Relaxed structures: InGa4AlAs6

One point defect at a time was put into InGa4AlAs6: As vacancy (site 1 of 6); Al-on-As antisite (site 3 of 6); As interstitial. The perfect cell has 36 atoms. Its lattice was held, and the atoms relaxed.

InGa4AlAs6 (P3m1), relaxed in PBEsol (GPAW):
{"group": "P3m1", "cell": {"a": 4.052, "c": 20.083}, "sites": [["Al", "1c", "2/3", "1/3", 0.327], ["As", "1b", "1/3", "2/3", 0.2874], ["As", "1b", "1/3", "2/3", 0.6318], ["As", "1b", "1/3", "2/3", 0.9595], ["As", "1c", "2/3", "1/3", 0.1233], ["As", "1c", "2/3", "1/3", 0.4492], ["As", "1c", "2/3", "1/3", 0.7956], ["Ga", "1b", "1/3", "2/3", 0.1642], ["Ga", "1b", "1/3", "2/3", 0.8363], ["Ga", "1c", "2/3", "1/3", 0.0002], ["Ga", "1c", "2/3", "1/3", 0.6724], ["In", "1b", "1/3", "2/3", 0.5011]]}

A neutral As vacancy (site 1 of 6) in InGa4AlAs6 (P3m1), 36-atom cell, spin-polarized, relaxed in PBEsol (GPAW):
{"group": "P31m", "cell": {"a": 7.019, "c": 20.083}, "sites": [["Al", "1a", 0, 0, 0.329], ["Al", "2b", "1/3", "2/3", 0.3195], ["As", "1a", 0, 0, 0.4514], ["As", "1a", 0, 0, 0.795], ["As", "2b", "1/3", "2/3", 0.1223], ["As", "2b", "1/3", "2/3", 0.4438], ["As", "2b", "1/3", "2/3", 0.8006], ["As", "3c", 0, 0.3222, 0.9653], ["As", "3c", 0, 0.3246, 0.2814], ["As", "3c", 0, 0.3366, 0.6321], ["Ga", "1a", 0, 0, 0.0248], ["Ga", "1a", 0, 0, 0.671], ["Ga", "2b", "1/3", "2/3", 0.0002], ["Ga", "2b", "1/3", "2/3", 0.6757], ["Ga", "3c", 0, 0.3075, 0.156], ["Ga", "3c", 0, 0.3268, 0.8407], ["In", "3c", 0, 0.3392, 0.4996]]}

A neutral Al-on-As antisite (site 3 of 6) in InGa4AlAs6 (P3m1), 36-atom cell, spin-polarized, relaxed in PBEsol (GPAW):
{"group": "P31m", "cell": {"a": 7.019, "c": 20.083}, "sites": [["Al", "1a", 0, 0, 0.314], ["Al", "1a", 0, 0, 0.4369], ["Al", "2b", "1/3", "2/3", 0.3275], ["As", "1a", 0, 0, 0.1243], ["As", "1a", 0, 0, 0.797], ["As", "2b", "1/3", "2/3", 0.1205], ["As", "2b", "1/3", "2/3", 0.4517], ["As", "2b", "1/3", "2/3", 0.7981], ["As", "3c", 0, 0.3318, 0.9598], ["As", "3c", 0, 0.3351, 0.6353], ["As", "3c", 0, 0.34, 0.2842], ["Ga", "1a", 0, 0, 0.0015], ["Ga", "1a", 0, 0, 0.6746], ["Ga", "2b", "1/3", "2/3", 0.6756], ["Ga", "2b", "1/3", "2/3", 0.9984], ["Ga", "3c", 0, 0.3323, 0.8374], ["Ga", "3c", 0, 0.3382, 0.1617], ["In", "3c", 0, 0.3177, 0.5057]]}

A neutral As interstitial in InGa4AlAs6 (P3m1), 36-atom cell, relaxed in PBEsol (GPAW):
37
Lattice="0 7.0187 0 -6.0784 -3.5094 0 0 0 20.0832" pbc="T T T"
Ga -6.077 -1.13 0.036
Ga -2.027 -1.13 0.036
Ga -4.052 2.386 0.043
As -6.072 -1.124 2.493
As -2.033 -1.124 2.493
As -4.052 2.397 2.501
Ga -4.052 -2.286 3.339
Ga -2.023 1.218 3.288
Ga -0.003 4.728 3.288
As -2.022 1.213 5.744
As -0.004 4.722 5.744
As -4.052 -2.288 5.816
Al -4.052 2.358 6.53
Al -1.999 -1.109 6.565
Al -0.026 2.401 6.565
As -1.946 -1.048 9.017
As -4.052 2.308 8.964
As -0.079 2.461 9.017
In -4.052 -2.291 9.758
In -6.067 1.253 10.161
In -2.037 1.253 10.161
As -5.302 -2.94 12.187
As -2.803 4.078 12.187
As -5.949 1.057 12.775
As -2.157 1.057 12.775
Ga -4.053 2.322 13.641
Ga -0.142 2.278 13.606
Ga -1.885 5.788 13.606
As -2.025 -1.129 16.046
As -0.001 2.38 16.046
As -4.052 2.415 16.069
Ga -2.022 1.216 16.85
Ga -0.005 4.725 16.85
Ga -4.052 -2.275 16.861
As -4.052 -2.297 19.316
As -6.074 1.211 19.315
As -2.031 1.211 19.315
